Relaxed structures: Ti3Ir2CuGaAl2

Films of Ti3Ir2CuGaAl2 with (010) faces were cut to different thicknesses. Each has the bulk's composition, and bare surfaces. Indices refer to the conventional cell of the ordered crystal (Amm2). On the hexagonal axes of the simpler crystal in which Al and Ga aren't told apart, (010) is of the type {10-10}. The in-plane lattice was held at the bulk's, and all atoms relaxed.

Ti3Ir2CuGaAl2 (Amm2), relaxed in PBEsol:
{"group": "Amm2", "cell": {"a": 2.958, "b": 12.382, "c": 7.165}, "sites": [["Al", "4e", 0.5, 0.137, 0.751], ["Cu", "2a", 0, 0, 0.6104], ["Ga", "2b", 0.5, 0, 0.3335], ["Ir", "4e", 0.5, 0.1695, 0.1095], ["Ti", "2a", 0, 0, 0.0001], ["Ti", "4d", 0, 0.1905, 0.4172]]}

Ti3Ir2CuGaAl2 (Amm2), relaxed in r2SCAN+SOC:
{"group": "Amm2", "cell": {"a": 2.987, "b": 12.404, "c": 7.185}, "sites": [["Al", "4e", 0.5, 0.1363, 0.7505], ["Cu", "2a", 0, 0, 0.6103], ["Ga", "2b", 0.5, 0, 0.3348], ["Ir", "4e", 0.5, 0.1695, 0.1095], ["Ti", "2a", 0, 0, 0.0002], ["Ti", "4d", 0, 0.1914, 0.4169]]}

The (010) surface of Ti3Ir2CuGaAl2 (Amm2), 6.2 Å film, relaxed in r2SCAN:
9
Lattice="7.1856 0 0 0 2.9876 0 0 0 17.7168" pbc="T T F"
Ti 0.749 0 6.596
Ir 2.786 1.494 6.941
Al 5.384 1.494 6.896
Ti 3.592 0 8.858
Cu 6.262 0 8.858
Ga 1.055 1.494 8.858
Ir 2.786 1.494 10.775
Al 5.384 1.494 10.821
Ti 0.749 0 11.121

The (010) surface of Ti3Ir2CuGaAl2 (Amm2), 6.2 Å film, relaxed in PBEsol:
9
Lattice="7.1654 0 0 0 2.9583 0 0 0 17.7168" pbc="T T F"
Ti 0.744 0 6.607
Ir 2.782 1.479 6.941
Al 5.368 1.479 6.895
Ti 3.578 0 8.858
Cu 6.242 0 8.858
Ga 1.061 1.479 8.858
Ir 2.782 1.479 10.776
Al 5.368 1.479 10.822
Ti 0.744 0 11.109

The (010) surface of Ti3Ir2CuGaAl2 (Amm2), 12.4 Å film, relaxed in r2SCAN:
18
Lattice="7.1856 0 0 0 2.9876 0 0 0 23.9076" pbc="T T F"
Ti 0.753 0 6.609
Ir 2.796 1.494 6.935
Al 5.4 1.494 6.886
Ti 3.597 0 8.8
Cu 6.323 0 8.797
Ga 1.115 1.494 8.911
Al 5.386 1.494 10.538
Ir 2.796 1.494 10.946
Ti 0.582 0 11.261
Ti 4.175 0 12.646
Ir 6.389 1.494 12.962
Al 1.793 1.494 13.369
Ga 4.708 1.494 14.997
Ti 0.004 0 15.107
Cu 2.73 0 15.111
Al 1.807 1.494 17.022
Ir 6.388 1.494 16.973
Ti 4.346 0 17.298

The (010) surface of Ti3Ir2CuGaAl2 (Amm2), 12.4 Å film, relaxed in PBEsol:
18
Lattice="7.1654 0 0 0 2.9583 0 0 0 23.9076" pbc="T T F"
Ti 0.753 0 6.626
Ir 2.792 1.479 6.939
Al 5.384 1.479 6.874
Ti 3.585 0 8.813
Cu 6.302 0 8.795
Ga 1.123 1.479 8.92
Al 5.366 1.479 10.547
Ir 2.79 1.479 10.949
Ti 0.572 0 11.251
Ti 4.155 0 12.657
Ir 6.373 1.479 12.958
Al 1.783 1.479 13.36
Ga 4.705 1.479 14.987
Ti 0.002 0 15.095
Cu 2.719 0 15.113
Al 1.801 1.479 17.033
Ir 6.375 1.479 16.968
Ti 4.335 0 17.282

The (010) surface of Ti3Ir2CuGaAl2 (Amm2), 18.6 Å film, relaxed in r2SCAN:
27
Lattice="7.1856 0 0 0 2.9876 0 0 0 30.0984" pbc="T T F"
Ti 0.764 0 6.603
Ir 2.806 1.494 6.929
Al 5.403 1.494 6.875
Ti 3.592 0 8.797
Cu 6.321 0 8.79
Ga 1.116 1.494 8.904
Al 5.383 1.494 10.531
Ir 2.796 1.494 10.951
Ti 0.58 0 11.237
Ti 4.189 0 12.654
Ir 6.395 1.494 12.959
Al 1.794 1.494 13.358
Cu 2.795 0 15.049
Ti 7.18 0 15.049
Ga 4.767 1.494 15.049
Al 1.794 1.494 16.741
Ir 6.395 1.494 17.139
Ti 4.189 0 17.445
Ti 0.58 0 18.861
Ir 2.796 1.494 19.148
Al 5.383 1.494 19.567
Ga 1.116 1.494 21.194
Ti 3.592 0 21.301
Cu 6.321 0 21.308
Ir 2.806 1.494 23.169
Al 5.403 1.494 23.224
Ti 0.764 0 23.495

The (010) surface of Ti3Ir2CuGaAl2 (Amm2), 18.6 Å film, relaxed in PBEsol:
27
Lattice="7.1654 0 0 0 2.9583 0 0 0 30.0984" pbc="T T F"
Ti 0.764 0 6.625
Ir 2.804 1.479 6.941
Al 5.391 1.479 6.872
Ti 3.584 0 8.817
Cu 6.302 0 8.796
Ga 1.125 1.479 8.918
Al 5.364 1.479 10.547
Ir 2.792 1.479 10.958
Ti 0.572 0 11.233
Ti 4.17 0 12.672
Ir 6.372 1.479 12.962
Al 1.779 1.479 13.352
Cu 2.784 0 15.049
Ti 7.161 0 15.049
Ga 4.763 1.479 15.049
Al 1.779 1.479 16.746
Ir 6.372 1.479 17.137
Ti 4.17 0 17.426
Ti 0.572 0 18.865
Ir 2.792 1.479 19.14
Al 5.364 1.479 19.551
Ga 1.125 1.479 21.181
Ti 3.584 0 21.281
Cu 6.302 0 21.302
Ir 2.804 1.479 23.157
Al 5.391 1.479 23.226
Ti 0.764 0 23.473

The (010) surface of Ti3Ir2CuGaAl2 (Amm2), 18.6 Å film, relaxed in r2SCAN+SOC:
27
Lattice="7.185 0 0 0 2.987 0 0 0 30.0984" pbc="T T F"
Ti 0.76 0 6.603
Ir 2.801 1.494 6.923
Al 5.401 1.494 6.88
Ti 3.593 0 8.797
Cu 6.324 0 8.792
Ga 1.121 1.494 8.904
Al 5.382 1.494 10.532
Ir 2.797 1.494 10.951
Ti 0.579 0 11.237
Ti 4.188 0 12.656
Ir 6.395 1.494 12.96
Al 1.793 1.494 13.356
Cu 2.795 0 15.049
Ti 7.181 0 15.049
Ga 4.768 1.494 15.049
Al 1.793 1.494 16.742
Ir 6.395 1.494 17.138
Ti 4.188 0 17.442
Ti 0.579 0 18.861
Ir 2.797 1.494 19.148
Al 5.382 1.494 19.566
Ga 1.121 1.494 21.194
Ti 3.593 0 21.302
Cu 6.324 0 21.306
Ir 2.801 1.494 23.176
Al 5.401 1.494 23.218
Ti 0.76 0 23.496
